Computed properties of Na2PO8I (P3)

Na2PO8I was modelled from Na2PO8Cl (P3; itself made from LiSO4 by substitution) by replacing Cl by I.

How was it computed?
The geometry is from PBEsol (VASP, 520 eV cutoff) under symmetry constraints. Values from the machine-learned potential SevenNet-0 follow a separate relaxation.

Computing times, on virtual CPUs of a shared server
Method | k-points | One run
PBEsol (VASP) | 6×6×3 | 4.6 min on 8 CPUs
r2SCAN (VASP) | 6×6×3 | 7.7 min on 8 CPUs
SevenNet-0 | n/a | under 1 s on 1 CPU
One run is the wall time to compute the 12-atom cell from scratch, at fixed geometry with those k-points, plus any analysis of its bands, orbitals and charges, which differs between methods.

The formation energy's elemental references include the I2 molecule and orthorhombic P.

Where are the atoms?
The crystal is trigonal (P3). Its primitive cell in extended XYZ format, in Å:
12
Lattice="0 5.2948 3.057 0 -5.2948 3.057 10.6312 0 0" pbc="T T T"
O 2.711 -0.322 3.053
O 2.711 -2.489 1.809
O 7.875 0.231 3.746
O 2.711 -2.483 4.308
O 7.875 3.129 4.041
O 7.875 1.936 1.384
O 4.758 -1.765 3.057
O 10.246 1.765 3.057
Na 7.009 -1.765 3.057
Na 1.869 1.765 3.057
P 3.228 -1.765 3.057
I 8.468 1.765 3.057

Na has 4 O at 2.25 to 2.28 Å; P has 4 O at 1.53 Å; I has 4 O at 1.78 Å.

What is known of its stability?
At 0 K, local-orbital WC in the program SIESTA finds a vibration that is very soft or unstable.

What does the calculation predict?
Property | PBEsol | SevenNet-0
Formation energy (eV/atom) | −1.080 | −1.097
Volume per atom (Å³) | 28.68 | 28.42
Highest TO phonon at Γ (cm⁻¹) | n/a | 979

It has no band gap in PBEsol. In GPAW, PBEsol gives a formation energy of −0.937 eV/atom. Local-orbital PBE in the program CP2K has no result, as its relaxation didn't settle in 14 steps.